Relaxed structures: GaAl3Sb4

One point defect at a time was put into GaAl3Sb4: Al vacancy (site 1 of 3); Ga vacancy. The perfect cell has 32 atoms. Its lattice was held, and the atoms relaxed.

GaAl3Sb4 (Pm), relaxed in r2SCAN+rVV10:
{"group": "Pm", "cell": {"a": 7.145, "b": 4.335, "c": 7.494, "beta": 90.05}, "sites": [["Al", "1a", 0.4987, 0, 0.667], ["Al", "1a", 0.9999, 0, 0.3327], ["Al", "1b", 0.9994, 0.5, 0.8337], ["Ga", "1b", 0.4991, 0.5, 0.1666], ["Sb", "1a", 0.1251, 0, 0.6668], ["Sb", "1a", 0.6251, 0, 0.3321], ["Sb", "1b", 0.127, 0.5, 0.1668], ["Sb", "1b", 0.6252, 0.5, 0.8343]]}

A neutral Al vacancy (site 1 of 3) in GaAl3Sb4 (Pm), 32-atom cell, relaxed in r2SCAN:
31
Lattice="-7.1634 0 7.5201 7.1677 0 7.5241 -7.1655 8.7022 -0.002" pbc="T T T"
Sb -2.689 2.169 1.24
Sb 0.914 0 2.499
Al -3.586 4.36 2.501
Sb -2.682 0 5.03
Al -0.002 0 5.019
Al -7.159 4.327 5.034
Sb -2.696 4.356 5.037
Al 0.006 4.375 5.036
Sb 4.761 0 5.05
Sb -6.334 1.996 6.098
Ga 3.602 2.095 6.233
Ga -3.563 6.608 6.231
Ga -3.674 2.174 6.265
Sb 0.928 2.164 6.31
Ga -10.839 6.528 6.263
Sb -6.238 6.538 6.308
Al -7.158 2.141 8.673
Al 0.007 6.561 8.675
Sb -2.691 2.154 8.766
Sb -9.857 6.548 8.764
Sb -2.687 6.533 8.763
Al -7.158 6.577 8.849
Al 0.008 2.126 8.851
Al 3.535 0 10.033
Sb -6.273 4.32 10.002
Al -3.584 4.342 10.023
Sb 0.892 4.382 10.004
Al -3.553 0 10.125
Sb 0.863 0 10.278
Sb -2.694 4.346 12.559
Sb -6.332 6.707 13.62

A neutral Al vacancy (site 1 of 3) in GaAl3Sb4 (Pm), 32-atom cell, relaxed in PBEsol:
31
Lattice="-7.1312 0 7.4983 7.1341 0 7.501 -7.1326 8.6739 -0.0014" pbc="T T T"
Sb -2.68 2.152 1.238
Sb 0.92 0 2.488
Al -3.566 4.347 2.496
Sb -2.674 0 5.017
Al 0 0 5.002
Al -7.115 4.3 5.029
Sb -2.685 4.332 5.031
Al 0.018 4.374 5.031
Sb -6.348 1.901 6.029
Ga 3.605 2.077 6.203
Ga -3.69 2.158 6.244
Ga -10.822 6.516 6.243
Ga -3.527 6.597 6.201
Sb 0.936 2.156 6.293
Sb -6.197 6.518 6.291
Al -7.119 2.131 8.626
Al 0.014 6.543 8.627
Sb -2.68 2.143 8.731
Sb -9.813 6.531 8.73
Sb -2.679 6.522 8.738
Al 0.019 2.096 8.832
Al -7.114 6.578 8.831
Al 3.481 0 10.012
Sb -6.251 4.307 9.97
Al -3.564 4.327 9.995
Sb 0.881 4.367 9.971
Al -3.52 0 10.113
Sb 0.806 0 10.358
Sb -2.298 0 12.536
Sb -2.684 4.341 12.531
Sb -6.347 6.773 13.528

A neutral Al vacancy (site 1 of 3) in GaAl3Sb4 (Pm), 32-atom cell, relaxed in r2SCAN+rVV10:
31
Lattice="-7.1416 0 7.491 7.1481 0 7.4971 -7.1449 8.6691 -0.0031" pbc="T T T"
Sb -2.682 2.159 1.235
Sb 0.913 0 2.486
Al -3.575 4.344 2.493
Sb -2.67 0 5.015
Al 0 0 4.999
Sb 4.775 0 5.035
Al -7.136 4.312 5.015
Sb -2.688 4.337 5.022
Al 0.009 4.357 5.018
Sb -6.323 1.962 6.048
Ga 3.596 2.083 6.207
Ga -3.671 2.163 6.241
Ga -10.816 6.506 6.238
Ga -3.549 6.586 6.204
Sb 0.931 2.154 6.292
Sb -6.214 6.515 6.289
Al -7.137 2.129 8.625
Al 0.008 6.54 8.628
Sb -2.683 2.143 8.731
Sb -9.828 6.526 8.728
Sb -2.679 6.511 8.729
Al 0.009 2.111 8.827
Al -7.135 6.558 8.824
Al 3.52 0 10.002
Sb -6.255 4.299 9.96
Al -3.572 4.325 9.987
Sb 0.89 4.371 9.963
Al -3.54 0 10.096
Sb 0.853 0 10.285
Sb -2.684 4.332 12.516
Sb -6.32 6.707 13.542

A neutral Ga vacancy in GaAl3Sb4 (Pm), 32-atom cell, relaxed in r2SCAN:
31
Lattice="-7.1634 0 7.5201 7.1677 0 7.5241 -7.1655 8.7022 -0.002" pbc="T T T"
Sb -2.694 2.149 1.273
Al -3.583 4.405 2.435
Sb -6.278 8.68 2.506
Al -7.237 4.354 5.019
Sb -2.666 4.371 4.988
Al 0.033 4.423 5.044
Al -7.237 8.699 5.019
Sb -2.666 8.682 4.988
Sb -9.927 8.563 5.178
Sb -6.27 2.174 6.251
Ga -3.585 2.164 6.252
Sb 0.895 2.178 6.253
Ga 3.581 2.187 6.254
Sb -6.258 6.527 6.263
Ga -3.598 6.527 6.271
Sb -9.878 6.527 8.535
Al 0.033 6.527 8.672
Al -7.164 2.166 8.774
Sb -2.692 2.202 8.795
Al 0.001 2.185 8.776
Al -7.205 6.527 8.774
Sb -2.671 6.527 8.776
Sb -6.266 4.354 10.026
Sb 0.89 4.373 10.03
Al -10.746 8.648 9.955
Sb -6.266 8.699 10.026
Al -3.576 4.38 10.122
Al -3.576 8.673 10.122
Al -7.131 8.63 12.564
Sb -2.759 4.491 12.702
Sb -6.006 6.527 13.76

A neutral Ga vacancy in GaAl3Sb4 (Pm), 32-atom cell, relaxed in PBEsol:
31
Lattice="-7.1312 0 7.4983 7.1341 0 7.501 -7.1326 8.6739 -0.0014" pbc="T T T"
Sb -2.689 2.141 1.272
Al -3.556 4.411 2.416
Sb -6.25 8.647 2.503
Al -7.234 4.347 5.005
Sb -2.646 4.356 4.97
Al 0.047 4.43 5.046
Al -7.234 8.664 5.005
Sb -2.646 8.655 4.97
Sb -9.923 8.446 5.22
Ga -3.559 2.143 6.224
Sb -6.242 2.171 6.226
Sb 0.891 2.166 6.227
Ga 3.574 2.194 6.226
Sb -6.23 6.505 6.243
Ga -3.581 6.505 6.249
Sb -9.88 6.505 8.395
Al 0.043 6.505 8.623
Al -7.13 2.158 8.748
Al 0.002 2.179 8.749
Al -7.205 6.505 8.739
Sb -2.653 6.505 8.748
Sb -2.687 2.196 8.771
Al -10.687 8.599 9.915
Sb -6.242 4.35 9.999
Sb 0.884 4.364 10.004
Sb -6.242 8.661 9.999
Al -3.552 4.373 10.116
Al -3.552 8.638 10.116
Al -7.084 8.58 12.544
Sb -2.789 4.565 12.721
Sb -5.864 6.505 13.725

A neutral Ga vacancy in GaAl3Sb4 (Pm), 32-atom cell, relaxed in r2SCAN+rVV10:
31
Lattice="-7.1416 0 7.491 7.1481 0 7.4971 -7.1449 8.6691 -0.0031" pbc="T T T"
Sb -2.688 2.136 1.27
Al -3.571 4.394 2.417
Sb -6.26 8.645 2.497
Al -7.225 4.34 5
Sb -2.655 4.357 4.965
Al 0.036 4.413 5.03
Sb -2.655 8.647 4.965
Al -7.225 8.663 5
Sb -9.909 8.504 5.183
Sb -6.25 2.167 6.224
Ga -3.572 2.157 6.226
Sb 0.895 2.168 6.227
Ga 3.573 2.178 6.229
Sb -6.235 6.502 6.237
Ga -3.586 6.502 6.248
Sb -9.858 6.502 8.458
Al 0.037 6.502 8.63
Al -7.143 2.157 8.739
Al 0.002 2.178 8.742
Al -7.191 6.502 8.736
Sb -2.658 6.502 8.743
Sb -2.685 2.198 8.764
Al -10.712 8.61 9.908
Sb -6.247 4.34 9.988
Sb 0.888 4.359 9.994
Sb -6.247 8.664 9.988
Al -3.564 4.368 10.097
Al -3.564 8.635 10.097
Al -7.106 8.59 12.521
Sb -2.761 4.499 12.68
Sb -5.949 6.502 13.706
